Crystal record: TaNb2W2C3N2 (Cm)

This crystal was modelled from TaNb2W2N5 (Cm; itself made from WN by substitution) by replacing 60% of the N by C in an ordered pattern.

We optimised the atoms and lattice with plane-wave r2SCAN in VASP, keeping the symmetry. For comparison we relaxed it with PBE (Quantum ESPRESSO) and the machine-learned potential SevenNet-l3i5.

Computing times, on virtual CPUs of a shared server
Method | k-points | One run
r2SCAN (VASP) | 12×12×4 | not given
r2SCAN (GPAW) | 12×12×4 | 17 min on 8 CPUs
PBE (Quantum ESPRESSO) | 12×12×4 | not given
revTPSS (VASP) | 12×12×4 | not given
SevenNet-l3i5 | n/a | under 1 s on 1 CPU
One run is the wall time to compute the 10-atom cell from scratch, at fixed geometry with those k-points, plus any analysis of its bands, orbitals and charges, which differs between methods.

The density of states is a broadened average over interpolated bands, and can be 20% or more from the value at the Fermi level itself. The formation energy's elemental references include diamond-cubic C.

The crystal is monoclinic (Cm). Its primitive cell in extended XYZ format, in Å:
10
Lattice="-1.4773 1.1719 -3.6596 1.4773 1.1719 -3.6596 0 -10.0066 -0.0893" pbc="T T T"
C 0 -8.352 -2.998
C 0 -3.493 -5.91
C 0 -0.938 -1.479
N 0 -5.895 -4.442
N 0 -3.331 -0.045
Nb 0 1.095 -6.619
Nb 0 -3.838 -3.717
Ta 0 -8.766 -0.787
W 0 -6.276 -2.24
W 0 -1.359 -5.159

Method | Formation energy (eV/atom) | Volume per atom (Å³) | Bulk modulus (GPa) | Density of states within 0.4 eV of E_F (states/eV per atom)
r2SCAN | −0.608 | 10.85 | n/a | 0.30
PBE | −0.513 | 10.91 | n/a | 0.32
SevenNet-l3i5 | −0.386 | 11.11 | 275 | n/a

It has no band gap in r2SCAN, and the states at the Fermi level are mainly Nb d, W d and Ta d.

At 0 K, SevenNet-l3i5 finds no imaginary vibration in a supercell of 40 atoms. Its r2SCAN energy of mixing from TaNb2W2N5 and TaNb2W2C5 in the Cm structure is −99 meV/atom.